Relaxed structures: HfVS4

Biaxial strain was applied to HfVS4 in the (0001) plane. Positive strain is tensile. The atoms and the rest of the lattice relaxed, so that the only stress is the imposed one.

HfVS4 (P-6m2), -0.8% biaxial strain in the (0001) plane, spin-polarized, relaxed in PBE+D3(BJ) (VASP):
{"group": "P-6m2", "cell": {"a": 3.314, "c": 11.792}, "sites": [["Hf", "1c", "1/3", "2/3", 0], ["S", "2g", 0, 0, 0.1369], ["S", "2h", "1/3", "2/3", 0.3781], ["V", "1b", 0, 0, 0.5]]}

HfVS4 (P-6m2), +0.8% biaxial strain in the (0001) plane, spin-polarized, relaxed in PBE+D3(BJ) (VASP):
{"group": "P-6m2", "cell": {"a": 3.368, "c": 11.705}, "sites": [["Hf", "1c", "1/3", "2/3", 0], ["S", "2g", 0, 0, 0.1365], ["S", "2h", "1/3", "2/3", 0.3783], ["V", "1b", 0, 0, 0.5]]}

HfVS4 (P-6m2), +1.6% biaxial strain in the (0001) plane, spin-polarized, relaxed in PBE+D3(BJ) (VASP):
{"group": "P-6m2", "cell": {"a": 3.394, "c": 11.655}, "sites": [["Hf", "1c", "1/3", "2/3", 0], ["S", "2g", 0, 0, 0.1364], ["S", "2h", "1/3", "2/3", 0.3783], ["V", "1b", 0, 0, 0.5]]}

HfVS4 (P-6m2), +1.6% biaxial strain in the (0001) plane, other dimensions held, spin-polarized, relaxed in PBE+D3(BJ) (VASP):
{"group": "P-6m2", "cell": {"a": 3.394, "c": 11.749}, "sites": [["Hf", "1c", "1/3", "2/3", 0], ["S", "2g", 0, 0, 0.1354], ["S", "2h", "1/3", "2/3", 0.3791], ["V", "1b", 0, 0, 0.5]]}
